Computed properties of Y2PBi (P4/nmm)

Y2PBi was modelled from Y2NBi (P4/nmm) by replacing N by P.

Structure relaxed by r2SCAN in our DFT code. Relaxed separately: PBEsol (our DFT code), the machine-learned potential PET-MAD-S 1.6 and rMS-RPBEl (VASP).

Computing times, on virtual CPUs of a shared AMD EPYC server
Method | k-points | One run
r2SCAN (our DFT code) | 8×8×4 | 66 s on 1 CPU
PBEsol (our DFT code) | 8×8×4 | 37 s on 1 CPU
rMS-RPBEl (VASP) | 8×8×4 | not given
HSE06 (our DFT code) | 7×7×3 | 75 s on 4 CPUs
PET-MAD-S 1.6 | n/a | under 1 s on 1 CPU
One run is the wall time to compute the 8-atom cell from scratch, at fixed geometry with those k-points, plus any analysis of its bands, orbitals and charges, which differs between methods.

A machine-learned potential finds that this structure, once disturbed, distorts and gains at least 165 meV per atom. The formation energy's elemental references include orthorhombic P. rMS-RPBEl is a regularised meta-GGA “made simple”, meant for molecules on metals. The density of states is a broadened average over interpolated bands, and can be 20% or more from the value at the Fermi level itself.

The crystal is tetragonal (P4/nmm). Its primitive cell in POSCAR format:
Y2PBi
1.0
0 -3.5226 3.5226
0 3.5226 3.5226
-9.8858 0 0
P Y Bi
2 4 2
Direct
0.5 0 0.1005
0 0.5 0.8995
0 0 0
0.5 0.5 0
0.5 0 0.3689
0 0.5 0.6311
0.5 0 0.684
0 0.5 0.316

Property | r2SCAN | PBEsol | PET-MAD-S 1.6 | rMS-RPBEl
Formation energy (eV/atom) | −1.108 | −0.928 | −1.108 | −0.971
Volume per atom (Å³) | 30.67 | 29.22 | 30.50 | 30.81
Density of states at E_F (states/eV per atom) | 0.18 | 0.24 | n/a | 0.19
Highest phonon at Γ (cm⁻¹) | 335 | 343 | 327 | n/a

It has no band gap in r2SCAN, and the states at the Fermi level are mainly Y d and Bi p. It has none in HSE06 either.

At 0 K, r2SCAN finds it unstable, with imaginary vibration at the zone centre (down to 34i cm⁻¹).